Relaxed structures: Cu2NiSnSe4

Biaxial strain was applied to Cu2NiSnSe4 in the (110) plane. Positive strain is tensile. The atoms and the rest of the lattice relaxed, so that the only stress is the imposed one.

Cu2NiSnSe4 (I-4), relaxed in PBEsol:
{"group": "I-4", "cell": {"a": 5.54, "c": 11.191}, "sites": [["Cu", "2a", 0, 0, 0], ["Cu", "2c", 0, 0.5, 0.25], ["Ni", "2b", 0, 0, 0.5], ["Se", "8g", 0.2237, 0.2635, 0.3874], ["Sn", "2d", 0, 0.5, 0.75]]}

Cu2NiSnSe4 (I-4), +0.5% biaxial strain in the (110) plane, relaxed in PBEsol:
{"group": "C2", "cell": {"a": 7.785, "b": 11.247, "c": 5.536, "beta": 134.68}, "sites": [["Cu", "2a", 0, 0.0009, 0], ["Cu", "2b", 0, 0.2503, 0.5], ["Ni", "2a", 0, 0.5003, 0], ["Se", "4c", 0.2234, 0.3868, 0.9597], ["Se", "4c", 0.2369, 0.1122, 0.5131], ["Sn", "2b", 0, 0.7506, 0.5]]}

Cu2NiSnSe4 (I-4), +1% biaxial strain in the (110) plane, relaxed in PBEsol:
{"group": "C2", "cell": {"a": 7.738, "b": 11.303, "c": 5.533, "beta": 134.36}, "sites": [["Cu", "2a", 0, 0.9986, 0], ["Cu", "2b", 0, 0.2494, 0.5], ["Ni", "2a", 0, 0.499, 0], ["Se", "4c", 0.2242, 0.3883, 0.4871], ["Se", "4c", 0.2363, 0.1138, 0.9593], ["Sn", "2b", 0, 0.7489, 0.5]]}

Cu2NiSnSe4 (I-4), +1.5% biaxial strain in the (110) plane, relaxed in PBEsol:
{"group": "C2", "cell": {"a": 7.691, "b": 11.359, "c": 5.531, "beta": 134.04}, "sites": [["Cu", "2a", 0, 0.998, 0], ["Cu", "2b", 0, 0.2491, 0.5], ["Ni", "2a", 0, 0.4986, 0], ["Se", "4c", 0.2244, 0.3887, 0.487], ["Se", "4c", 0.2362, 0.1143, 0.9588], ["Sn", "2b", 0, 0.7483, 0.5]]}

Cu2NiSnSe4 (I-4), +1.5% biaxial strain in the (110) plane, other dimensions held, relaxed in PBEsol:
{"group": "C2", "cell": {"a": 7.834, "b": 11.359, "c": 5.581, "beta": 134.57}, "sites": [["Cu", "2a", 0, 0.999, 0], ["Cu", "2b", 0, 0.2496, 0.5], ["Ni", "2a", 0, 0.4995, 0], ["Se", "4c", 0.2239, 0.3879, 0.4862], ["Se", "4c", 0.237, 0.1134, 0.9602], ["Sn", "2b", 0, 0.7493, 0.5]]}
